Relaxed structures: LiZrIrSi

In LiZrIrSi, every Ir atom was replaced by Co or Rh. Each began in the structure of LiZrIrSi, and the atoms and the lattice relaxed within its symmetry.

LiZrIrSi (F-43m), relaxed in PBEsol (GPAW):
{"group": "F-43m", "cell": {"a": 6.154}, "sites": [["Ir", "4b", 0, 0, 0.5], ["Li", "4a", 0, 0, 0], ["Si", "4d", 0.25, 0.25, 0.75], ["Zr", "4c", 0.25, 0.25, 0.25]]}

LiZrIrSi (F-43m), relaxed in WC (ABINIT):
{"group": "F-43m", "cell": {"a": 6.163}, "sites": [["Ir", "4b", 0, 0, 0.5], ["Li", "4a", 0, 0, 0], ["Si", "4d", 0.25, 0.25, 0.75], ["Zr", "4c", 0.25, 0.25, 0.25]]}

LiZrIrSi (F-43m), relaxed in r2SCAN-L (VASP):
{"group": "F-43m", "cell": {"a": 6.197}, "sites": [["Ir", "4b", 0, 0, 0.5], ["Li", "4a", 0, 0, 0], ["Si", "4d", 0.25, 0.25, 0.75], ["Zr", "4c", 0.25, 0.25, 0.25]]}

LiZrIrSi (F-43m), relaxed in HSEsol (VASP):
{"group": "F-43m", "cell": {"a": 6.127}, "sites": [["Ir", "4b", 0, 0, 0.5], ["Li", "4a", 0, 0, 0], ["Si", "4d", 0.25, 0.25, 0.75], ["Zr", "4c", 0.25, 0.25, 0.25]]}

LiZrCoSi (F-43m), relaxed in r2SCAN-L (VASP):
{"group": "F-43m", "cell": {"a": 5.95}, "sites": [["Co", "4b", 0, 0, 0.5], ["Li", "4a", 0, 0, 0], ["Si", "4d", 0.25, 0.25, 0.75], ["Zr", "4c", 0.25, 0.25, 0.25]]}

LiZrCoSi (F-43m), relaxed in HSE06 (VASP):
{"group": "F-43m", "cell": {"a": 5.909}, "sites": [["Co", "4b", 0, 0, 0.5], ["Li", "4a", 0, 0, 0], ["Si", "4d", 0.25, 0.25, 0.75], ["Zr", "4c", 0.25, 0.25, 0.25]]}

LiZrCoSi (F-43m), relaxed in HSEsol (VASP):
{"group": "F-43m", "cell": {"a": 5.87}, "sites": [["Co", "4b", 0, 0, 0.5], ["Li", "4a", 0, 0, 0], ["Si", "4d", 0.25, 0.25, 0.75], ["Zr", "4c", 0.25, 0.25, 0.25]]}

LiZrRhSi (F-43m), relaxed in PBEsol (GPAW):
{"group": "F-43m", "cell": {"a": 6.136}, "sites": [["Li", "4a", 0, 0, 0], ["Rh", "4b", 0, 0, 0.5], ["Si", "4d", 0.25, 0.25, 0.75], ["Zr", "4c", 0.25, 0.25, 0.25]]}

LiZrRhSi (F-43m), relaxed in WC (ABINIT):
{"group": "F-43m", "cell": {"a": 6.135}, "sites": [["Li", "4a", 0, 0, 0], ["Rh", "4b", 0, 0, 0.5], ["Si", "4d", 0.25, 0.25, 0.75], ["Zr", "4c", 0.25, 0.25, 0.25]]}

LiZrRhSi (F-43m), relaxed in r2SCAN-L (VASP):
{"group": "F-43m", "cell": {"a": 6.173}, "sites": [["Li", "4a", 0, 0, 0], ["Rh", "4b", 0, 0, 0.5], ["Si", "4d", 0.25, 0.25, 0.75], ["Zr", "4c", 0.25, 0.25, 0.25]]}

LiZrRhSi (F-43m), relaxed in HSE06 (VASP):
{"group": "F-43m", "cell": {"a": 6.133}, "sites": [["Li", "4a", 0, 0, 0], ["Rh", "4b", 0, 0, 0.5], ["Si", "4d", 0.25, 0.25, 0.75], ["Zr", "4c", 0.25, 0.25, 0.25]]}

LiZrRhSi (F-43m), relaxed in HSEsol (VASP):
{"group": "F-43m", "cell": {"a": 6.096}, "sites": [["Li", "4a", 0, 0, 0], ["Rh", "4b", 0, 0, 0.5], ["Si", "4d", 0.25, 0.25, 0.75], ["Zr", "4c", 0.25, 0.25, 0.25]]}

LiZrCoSi (F-43m), held on the lattice of LiZrIrSi, spin-polarized, relaxed in PBEsol (GPAW):
{"group": "F-43m", "cell": {"a": 6.154}, "sites": [["Co", "4b", 0, 0, 0.5], ["Li", "4a", 0, 0, 0], ["Si", "4d", 0.25, 0.25, 0.75], ["Zr", "4c", 0.25, 0.25, 0.25]]}

LiZrCoSi (F-43m), held on the lattice of LiZrIrSi, spin-polarized, relaxed in r2SCAN (GPAW):
{"group": "F-43m", "cell": {"a": 6.187}, "sites": [["Co", "4b", 0, 0, 0.5], ["Li", "4a", 0, 0, 0], ["Si", "4d", 0.25, 0.25, 0.75], ["Zr", "4c", 0.25, 0.25, 0.25]]}

LiZrCoSi (F-43m), held on the lattice of LiZrIrSi, spin-polarized, relaxed in r2SCAN-L (VASP):
{"group": "F-43m", "cell": {"a": 6.197}, "sites": [["Co", "4b", 0, 0, 0.5], ["Li", "4a", 0, 0, 0], ["Si", "4d", 0.25, 0.25, 0.75], ["Zr", "4c", 0.25, 0.25, 0.25]]}

LiZrCoSi (F-43m), held on the lattice of LiZrIrSi, spin-polarized, relaxed in HSE06 (VASP):
{"group": "F-43m", "cell": {"a": 6.16}, "sites": [["Co", "4b", 0, 0, 0.5], ["Li", "4a", 0, 0, 0], ["Si", "4d", 0.25, 0.25, 0.75], ["Zr", "4c", 0.25, 0.25, 0.25]]}

LiZrCoSi (F-43m), held on the lattice of LiZrIrSi, spin-polarized, relaxed in HSEsol (VASP):
{"group": "F-43m", "cell": {"a": 6.127}, "sites": [["Co", "4b", 0, 0, 0.5], ["Li", "4a", 0, 0, 0], ["Si", "4d", 0.25, 0.25, 0.75], ["Zr", "4c", 0.25, 0.25, 0.25]]}
